Computed properties of Hf4NbMoSe6Te6 (P1)

Hf4NbMoSe6Te6 was modelled from Hf2TaSe3Te3 (Cm; itself made from HfSe2 by substitution) by replacing 50% of the Ta by Nb in an ordered pattern, then replacing Ta by Mo.

Method
rVV10: plane-wave DFT (our DFT code), gave the structure
HSE06: hybrid DFT (our DFT code), at the rVV10 geometry
r2SCAN+rVV10: meta-GGA DFT (our DFT code), relaxed for itself

Computing times, on virtual CPUs of a shared AMD EPYC server
Method | k-points | One run
rVV10 (our DFT code) | 5×5×4 | 2.6 min on 12 CPUs
r2SCAN+rVV10 (our DFT code) | 5×5×4 | 1.7 min on 16 CPUs
MS0 (VASP) | 5×5×4 | not given
HSE06 (our DFT code) | 5×5×4 | 6.7 min on 16 CPUs
PBEsol+DMFT (w2dynamics) | 6×6×4 | not given
One run is the wall time to compute the 18-atom cell from scratch, at fixed geometry with those k-points, plus any analysis of its bands, orbitals and charges, which differs between methods. DMFT's k-points and times are for primitive cells, which can have fewer atoms, and one run covers its bands and all the iterations of its loop.

HSE06 tends to make a metal's bands too wide and its moments too large, so a GGA is often nearer to measurement. The density of states is a broadened average over interpolated bands, and can be 20% or more from the value at the Fermi level itself. The spins were started parallel, and another order may lie lower. The geometry comes from the rVV10 functional, which tends to make lattice constants too large, by up to about 3%.

Properties
Property | rVV10 | HSE06 | r2SCAN+rVV10
Formation energy (eV/atom) | −0.771 | n/a | −0.978
Spin moment per atom (μB) | 0.05 | 0.07 | 0.07
Volume per atom (Å³) | 27.52 | n/a | 27.06
Density of states within 0.4 eV of E_F (states/eV per atom) | 0.42 | 0.18 | 0.32

It has no band gap in rVV10. It has none in HSE06 either. Dynamical mean-field theory (PBEsol+DMFT in w2dynamics; U = 3.2 eV and J = 0.53 eV on Mo d; U = 3 eV and J = 0.48 eV on Nb d; a static U of 3 eV on Se p and 2 eV on Te p) describes the paramagnet at 600 K. Such results depend on U and J, and some true Mott insulators stay metals. The paramagnet is a bad metal, in which d electrons of Mo scatter too strongly to form quasiparticles, so it has no mass enhancement. It has unscreened d moments of up to 0.9 μB.

Structure
The crystal is triclinic (P1). Its primitive cell in extended XYZ format, in Å:
18
Lattice="-0.0037 7.5839 -0.0188 7.3092 1.8928 -0.1681 -4.3319 1.92 -8.8442" pbc="T T T"
Se 0.93 1.894 -1.746
Se 0.916 5.702 -1.734
Se 3.522 7.594 -4.529
Se 3.347 3.785 -4.292
Se -0.458 7.617 -4.684
Se -0.436 3.801 -4.682
Te -1.798 5.647 -7.498
Te -1.628 9.505 -7.759
Te 4.684 1.931 -1.344
Te 4.672 5.683 -1.38
Te 1.971 5.707 -7.091
Te 1.897 9.493 -7.164
Hf 0.011 7.584 -0.109
Hf 0.101 3.814 -0.046
Hf -1.534 5.683 -3.157
Hf -1.446 1.961 -3.062
Nb -2.793 7.931 -5.826
Mo -2.793 3.432 -5.837